Zn4Sn2S3Se3 (Cm)

This crystal was built from Pb4Sn2S3Se3 (Cm; itself made from PbS by substitution) by replacing Pb by Zn.

Method
We optimised the atoms and lattice with plane-wave PBEsol in our DFT code, keeping the symmetry. We then ran G0W0@PBEsol (VASP) on the result.

Computing times, on virtual CPUs of a shared AMD EPYC server
Method | k-points | One run
PBEsol (our DFT code) | 9×6×9 | 3.5 min on 2 CPUs
HSE06@PBE (GPAW) | 5×3×5 | not given
G0W0@PBEsol (VASP) | 3×2×3 | not given
One run is the wall time to compute the 12-atom cell from scratch, at fixed geometry with those k-points, plus any analysis of its bands, orbitals and charges, which differs between methods.

An atom moved by 2.5 Å as the cell relaxed, so its bonds may not be those that it was built with. The cell's proportions changed by 43% as it relaxed. The G0W0@PBEsol k-mesh misses a band edge, which was reached by a step of 0.46 eV along the PBEsol bands. The formation energy's elemental references include the S8 molecule.

Properties
Property | Method and value
Band gap (eV) | PBEsol gives 0.81, G0W0@PBEsol gives 1.43
Formation energy (eV/atom) | PBEsol gives −0.498
Volume per atom (Å³) | PBEsol gives 26.63
Bulk modulus (GPa) | PBEsol gives 18

In PBEsol the gap is indirect. The hybrid HSE06 in our DFT code has no result, as its relaxation didn't settle in 14 steps. The machine-learned potential MACE-MPA-0 has no result, as it relaxes the crystal to another structure.

Stability
At 0 K, PBEsol finds no imaginary vibration at the zone centre.

Structure
data_Zn4Sn2S3Se3
_symmetry_space_group_name_H-M 'Cm'
_symmetry_Int_Tables_number 8
_cell_length_a 24.632
_cell_length_b 3.843
_cell_length_c 6.757
_cell_angle_alpha 90
_cell_angle_beta 92.74
_cell_angle_gamma 90
loop_
_atom_site_label
_atom_site_fract_x
_atom_site_fract_y
_atom_site_fract_z
S1 0.3901 0 0.7625
S2 0.6063 0 0.9983
S3 0.2258 0 0.2628
Se1 0.0233 0 0.5524
Se2 0.7526 0 0.7601
Se3 0.8825 0 0.2911
Sn1 0.3276 0 0.0892
Sn2 0.1852 0 0.6045
Zn1 0.0874 0 0.8276
Zn2 0.6951 0 0.0949
Zn3 0.4733 0 0.6332
Zn4 0.851 0 0.6235